Trigonal Ir8GeSi7 from first principles

This crystal was derived from Co8GeSi7 (R3; itself made from CoSi by substitution) by replacing Co by Ir.

Method
PBE: plane-wave DFT (VASP), gave the structure
SevenNet-l3i5: machine-learned potential, relaxed for itself

Computing times, on virtual CPUs of a shared server
Method | k-points | One run
PBE (VASP) | 6×6×6 | 3.3 min on 6 CPUs
SevenNet-l3i5 | n/a | 1.1 s on 1 CPU
One run is the wall time to compute the 16-atom cell from scratch, at fixed geometry with those k-points, plus any analysis of its bands, orbitals and charges, which differs between methods.

Properties
Method | Formation energy (eV/atom) | Volume per atom (Å³) | Bulk modulus (GPa)
PBE | −0.521 | 13.74 | n/a
SevenNet-l3i5 | −0.546 | 13.66 | 241

It has no band gap in PBE.

Stability
At 0 K, SevenNet-l3i5 finds no imaginary vibration at the zone centre.

Structure
The crystal is trigonal (R3). Its primitive cell in extended XYZ format, in Å:
16
Lattice="3.3812 1.9521 5.5501 -3.3812 1.9521 5.5501 0 -3.9043 5.5501" pbc="T T T"
Si -2.29 0.628 8.783
Si 0.595 1.601 11.542
Si -1.684 -0.285 11.542
Si 1.089 -1.316 11.542
Si 0.602 -2.297 8.783
Si 0 0 15.308
Si 1.689 1.67 8.783
Ir -1.168 1.301 5.059
Ir -0.569 2.306 7.861
Ir 0 0 1.43
Ir -1.713 -1.646 7.861
Ir 2.282 -0.66 7.861
Ir -0.543 -1.662 5.059
Ir 0 0 9.746
Ir 1.711 0.36 5.059
Ge 0 0 6.985